Relaxed structures: Al5InSb6

Films of Al5InSb6 with (10-10) faces were cut to different thicknesses. Each has the bulk's composition, and bare surfaces. Indices refer to the conventional cell of the ordered crystal (P31m). On the hexagonal axes of the simpler crystal in which Al and In aren't told apart, (10-10) is of the type {11-20}. The in-plane lattice was held at the bulk's, and all atoms relaxed.

The (10-10) surface of Al5InSb6 (P31m), 6.5 Å film, relaxed in LDA (VASP):
12
Lattice="7.5456 0 0 0 7.1783 0 0 0 17.5346" pbc="T T F"
Sb 5.148 1.05 6.238
Sb 2.357 4.642 6.379
Al 4.602 3.479 7.068
Al 2.939 7.108 7.075
In 6.113 0.225 8.767
Sb 1.283 1.146 8.767
Al 1.439 3.851 8.767
Sb 6.347 4.572 8.767
Al 4.602 3.479 10.467
Al 2.939 7.108 10.46
Sb 2.357 4.642 11.156
Sb 5.148 1.05 11.297

The (10-10) surface of Al5InSb6 (P31m), 13.1 Å film, relaxed in LDA (VASP):
24
Lattice="7.5456 0 0 0 7.1783 0 0 0 24.0692" pbc="T T F"
Sb 5.126 1.013 6.194
Sb 2.397 4.602 6.412
Al 4.591 3.391 7.146
Al 2.984 7.048 7.141
In 6.207 0.141 8.635
Al 1.348 3.758 8.703
Sb 1.31 1.081 8.77
Sb 6.324 4.515 8.791
Sb 2.513 4.657 10.927
Al 2.484 0.15 10.973
Sb 4.969 1.074 10.978
Al 5.021 3.743 10.992
Al 6.256 0.15 13.096
Sb 1.196 1.074 13.091
Al 1.248 3.743 13.078
Sb 6.286 4.657 13.142
Sb 5.082 1.081 15.299
Sb 2.552 4.515 15.279
In 2.434 0.141 15.434
Al 5.12 3.758 15.367
Al 0.819 3.391 16.924
Al 6.757 7.048 16.928
Sb 6.17 4.602 17.657
Sb 1.353 1.013 17.875

The (10-10) surface of Al5InSb6 (P31m), 19.6 Å film, relaxed in LDA (VASP):
36
Lattice="7.5456 0 0 0 7.1783 0 0 0 30.6039" pbc="T T F"
Sb 5.142 0.996 6.198
Sb 2.401 4.582 6.423
Al 2.993 7.032 7.127
Al 4.597 3.371 7.15
In 6.21 0.125 8.646
Sb 1.314 1.066 8.745
Al 1.353 3.743 8.717
Sb 6.328 4.498 8.798
Al 2.494 0.13 10.939
Sb 2.511 4.638 10.95
Sb 4.975 1.054 10.992
Al 5.018 3.722 10.993
Sb 1.191 1.058 13.037
Al 6.269 0.122 13.105
Al 1.239 3.717 13.099
Sb 6.286 4.636 13.142
In 2.505 0.109 15.302
Sb 5.123 1.051 15.302
Al 5.043 3.71 15.302
Sb 2.506 4.494 15.302
Al 6.269 0.122 17.499
Al 1.239 3.717 17.505
Sb 6.286 4.636 17.462
Sb 1.191 1.058 17.567
Sb 4.975 1.054 19.612
Al 5.018 3.722 19.611
Al 2.494 0.13 19.665
Sb 2.511 4.638 19.654
Sb 6.328 4.498 21.806
Sb 1.314 1.066 21.859
Al 1.353 3.743 21.887
In 6.21 0.125 21.958
Al 4.597 3.371 23.454
Al 2.993 7.032 23.477
Sb 2.401 4.582 24.181
Sb 5.142 0.996 24.406
